Relaxed structures: Cu7Si

A uniaxial stress strained Cu7Si along [110]. Positive strain is tensile. The atoms and the rest of the lattice relaxed, so that the only stress is the imposed one.

Cu7Si (Fm-3m), relaxed in r2SCAN-L (VASP):
{"group": "Fm-3m", "cell": {"a": 7.228}, "sites": [["Cu", "4a", 0, 0, 0], ["Cu", "24d", 0, 0.25, 0.25], ["Si", "4b", 0, 0, 0.5]]}

Cu7Si (Fm-3m), relaxed in r2SCAN+rVV10 (our DFT code):
{"group": "Fm-3m", "cell": {"a": 7.14}, "sites": [["Cu", "4a", 0, 0, 0], ["Cu", "24d", 0, 0.25, 0.25], ["Si", "4b", 0, 0, 0.5]]}

Cu7Si (Fm-3m), relaxed in LDA (SIESTA):
{"group": "Fm-3m", "cell": {"a": 7.062}, "sites": [["Cu", "4a", 0, 0, 0], ["Cu", "24d", 0, 0.25, 0.25], ["Si", "4b", 0, 0, 0.5]]}

Cu7Si (Fm-3m), -1% uniaxial strain along [110], relaxed in r2SCAN (our DFT code):
{"group": "Immm", "cell": {"a": 5.018, "b": 5.064, "c": 7.221}, "sites": [["Cu", "2a", 0, 0, 0], ["Cu", "2b", 0, 0.5, 0.5], ["Cu", "2d", 0, 0.5, 0], ["Cu", "8k", 0.25, 0.25, 0.25], ["Si", "2c", 0, 0, 0.5]]}

Cu7Si (Fm-3m), -1% uniaxial strain along [110], relaxed in PBEsol (our DFT code):
{"group": "Immm", "cell": {"a": 5.003, "b": 5.05, "c": 7.197}, "sites": [["Cu", "2a", 0, 0, 0], ["Cu", "2b", 0, 0.5, 0.5], ["Cu", "2d", 0, 0.5, 0], ["Cu", "8k", 0.25, 0.25, 0.25], ["Si", "2c", 0, 0, 0.5]]}

Cu7Si (Fm-3m), -1% uniaxial strain along [110], relaxed in r2SCAN+rVV10 (our DFT code):
{"group": "Immm", "cell": {"a": 4.998, "b": 5.044, "c": 7.192}, "sites": [["Cu", "2a", 0, 0, 0], ["Cu", "2b", 0, 0.5, 0.5], ["Cu", "2d", 0, 0.5, 0], ["Cu", "8k", 0.25, 0.25, 0.25], ["Si", "2c", 0, 0, 0.5]]}

Cu7Si (Fm-3m), -1% uniaxial strain along [110], relaxed in HSE06 (our DFT code):
{"group": "Immm", "cell": {"a": 5.079, "b": 5.127, "c": 7.306}, "sites": [["Cu", "2a", 0, 0, 0], ["Cu", "2b", 0, 0.5, 0.5], ["Cu", "2d", 0, 0.5, 0], ["Cu", "8k", 0.25, 0.25, 0.25], ["Si", "2c", 0, 0, 0.5]]}

Cu7Si (Fm-3m), -0.5% uniaxial strain along [110], relaxed in r2SCAN (our DFT code):
{"group": "Immm", "cell": {"a": 5.043, "b": 5.066, "c": 7.195}, "sites": [["Cu", "2a", 0, 0, 0], ["Cu", "2b", 0, 0.5, 0.5], ["Cu", "2d", 0, 0.5, 0], ["Cu", "8k", 0.25, 0.25, 0.25], ["Si", "2c", 0, 0, 0.5]]}

Cu7Si (Fm-3m), -0.5% uniaxial strain along [110], relaxed in PBEsol (our DFT code):
{"group": "Immm", "cell": {"a": 5.028, "b": 5.051, "c": 7.172}, "sites": [["Cu", "2a", 0, 0, 0], ["Cu", "2b", 0, 0.5, 0.5], ["Cu", "2d", 0, 0.5, 0], ["Cu", "8k", 0.25, 0.25, 0.25], ["Si", "2c", 0, 0, 0.5]]}

Cu7Si (Fm-3m), -0.5% uniaxial strain along [110], relaxed in r2SCAN+rVV10 (our DFT code):
{"group": "Immm", "cell": {"a": 5.024, "b": 5.046, "c": 7.167}, "sites": [["Cu", "2a", 0, 0, 0], ["Cu", "2b", 0, 0.5, 0.5], ["Cu", "2d", 0, 0.5, 0], ["Cu", "8k", 0.25, 0.25, 0.25], ["Si", "2c", 0, 0, 0.5]]}

Cu7Si (Fm-3m), -0.5% uniaxial strain along [110], relaxed in HSE06 (our DFT code):
{"group": "Immm", "cell": {"a": 5.105, "b": 5.129, "c": 7.281}, "sites": [["Cu", "2a", 0, 0, 0], ["Cu", "2b", 0, 0.5, 0.5], ["Cu", "2d", 0, 0.5, 0], ["Cu", "8k", 0.25, 0.25, 0.25], ["Si", "2c", 0, 0, 0.5]]}

Cu7Si (Fm-3m), +0.5% uniaxial strain along [110], relaxed in r2SCAN (our DFT code):
{"group": "Immm", "cell": {"a": 5.072, "b": 5.094, "c": 7.14}, "sites": [["Cu", "2a", 0, 0, 0], ["Cu", "2b", 0, 0.5, 0.5], ["Cu", "2d", 0, 0.5, 0], ["Cu", "8k", 0.25, 0.25, 0.25], ["Si", "2c", 0, 0, 0.5]]}

Cu7Si (Fm-3m), +0.5% uniaxial strain along [110], relaxed in PBEsol (our DFT code):
{"group": "Immm", "cell": {"a": 5.056, "b": 5.079, "c": 7.119}, "sites": [["Cu", "2a", 0, 0, 0], ["Cu", "2b", 0, 0.5, 0.5], ["Cu", "2d", 0, 0.5, 0], ["Cu", "8k", 0.25, 0.25, 0.25], ["Si", "2c", 0, 0, 0.5]]}

Cu7Si (Fm-3m), +0.5% uniaxial strain along [110], relaxed in r2SCAN+rVV10 (our DFT code):
{"group": "Immm", "cell": {"a": 5.052, "b": 5.074, "c": 7.112}, "sites": [["Cu", "2a", 0, 0, 0], ["Cu", "2b", 0, 0.5, 0.5], ["Cu", "2d", 0, 0.5, 0], ["Cu", "8k", 0.25, 0.25, 0.25], ["Si", "2c", 0, 0, 0.5]]}

Cu7Si (Fm-3m), +0.5% uniaxial strain along [110], relaxed in HSE06 (our DFT code):
{"group": "Immm", "cell": {"a": 5.133, "b": 5.156, "c": 7.231}, "sites": [["Cu", "2a", 0, 0, 0], ["Cu", "2b", 0, 0.5, 0.5], ["Cu", "2d", 0, 0.5, 0], ["Cu", "8k", 0.25, 0.25, 0.25], ["Si", "2c", 0, 0, 0.5]]}

Cu7Si (Fm-3m), +1% uniaxial strain along [110], relaxed in r2SCAN (our DFT code):
{"group": "Immm", "cell": {"a": 5.075, "b": 5.119, "c": 7.112}, "sites": [["Cu", "2a", 0, 0, 0], ["Cu", "2b", 0, 0.5, 0.5], ["Cu", "2d", 0, 0.5, 0], ["Cu", "8k", 0.25, 0.25, 0.25], ["Si", "2c", 0, 0, 0.5]]}

Cu7Si (Fm-3m), +1% uniaxial strain along [110], relaxed in PBEsol (our DFT code):
{"group": "Immm", "cell": {"a": 5.059, "b": 5.104, "c": 7.092}, "sites": [["Cu", "2a", 0, 0, 0], ["Cu", "2b", 0, 0.5, 0.5], ["Cu", "2d", 0, 0.5, 0], ["Cu", "8k", 0.25, 0.25, 0.25], ["Si", "2c", 0, 0, 0.5]]}

Cu7Si (Fm-3m), +1% uniaxial strain along [110], relaxed in r2SCAN-L (VASP):
{"group": "Immm", "cell": {"a": 5.113, "b": 5.162, "c": 7.175}, "sites": [["Cu", "2a", 0, 0, 0], ["Cu", "2b", 0, 0.5, 0.5], ["Cu", "2d", 0, 0.5, 0], ["Cu", "8k", 0.25, 0.25, 0.25], ["Si", "2c", 0, 0, 0.5]]}

Cu7Si (Fm-3m), +1% uniaxial strain along [110], relaxed in r2SCAN+rVV10 (our DFT code):
{"group": "Immm", "cell": {"a": 5.055, "b": 5.099, "c": 7.084}, "sites": [["Cu", "2a", 0, 0, 0], ["Cu", "2b", 0, 0.5, 0.5], ["Cu", "2d", 0, 0.5, 0], ["Cu", "8k", 0.25, 0.25, 0.25], ["Si", "2c", 0, 0, 0.5]]}

Cu7Si (Fm-3m), +1% uniaxial strain along [110], relaxed in HSE06 (our DFT code):
{"group": "Immm", "cell": {"a": 5.135, "b": 5.182, "c": 7.205}, "sites": [["Cu", "2a", 0, 0, 0], ["Cu", "2b", 0, 0.5, 0.5], ["Cu", "2d", 0, 0.5, 0], ["Cu", "8k", 0.25, 0.25, 0.25], ["Si", "2c", 0, 0, 0.5]]}

Cu7Si (Fm-3m), +1% uniaxial strain along [110], relaxed in LDA (SIESTA):
{"group": "Immm", "cell": {"a": 5.0, "b": 5.044, "c": 7.004}, "sites": [["Cu", "2a", 0, 0, 0], ["Cu", "2b", 0, 0.5, 0.5], ["Cu", "2d", 0, 0.5, 0], ["Cu", "8k", 0.25, 0.25, 0.25], ["Si", "2c", 0, 0, 0.5]]}

Cu7Si (Fm-3m), +1% uniaxial strain along [110], other dimensions held, relaxed in r2SCAN (our DFT code):
{"group": "Immm", "cell": {"a": 5.069, "b": 5.119, "c": 7.168}, "sites": [["Cu", "2a", 0, 0, 0], ["Cu", "2b", 0, 0.5, 0.5], ["Cu", "2d", 0, 0.5, 0], ["Cu", "8k", 0.25, 0.25, 0.25], ["Si", "2c", 0, 0, 0.5]]}

Cu7Si (Fm-3m), +1% uniaxial strain along [110], other dimensions held, relaxed in PBEsol (our DFT code):
{"group": "Immm", "cell": {"a": 5.053, "b": 5.104, "c": 7.147}, "sites": [["Cu", "2a", 0, 0, 0], ["Cu", "2b", 0, 0.5, 0.5], ["Cu", "2d", 0, 0.5, 0], ["Cu", "8k", 0.25, 0.25, 0.25], ["Si", "2c", 0, 0, 0.5]]}

Cu7Si (Fm-3m), +1% uniaxial strain along [110], other dimensions held, relaxed in r2SCAN+rVV10 (our DFT code):
{"group": "Immm", "cell": {"a": 5.049, "b": 5.099, "c": 7.14}, "sites": [["Cu", "2a", 0, 0, 0], ["Cu", "2b", 0, 0.5, 0.5], ["Cu", "2d", 0, 0.5, 0], ["Cu", "8k", 0.25, 0.25, 0.25], ["Si", "2c", 0, 0, 0.5]]}

Cu7Si (Fm-3m), +1% uniaxial strain along [110], other dimensions held, relaxed in HSE06 (our DFT code):
{"group": "Immm", "cell": {"a": 5.131, "b": 5.182, "c": 7.256}, "sites": [["Cu", "2a", 0, 0, 0], ["Cu", "2b", 0, 0.5, 0.5], ["Cu", "2d", 0, 0.5, 0], ["Cu", "8k", 0.25, 0.25, 0.25], ["Si", "2c", 0, 0, 0.5]]}
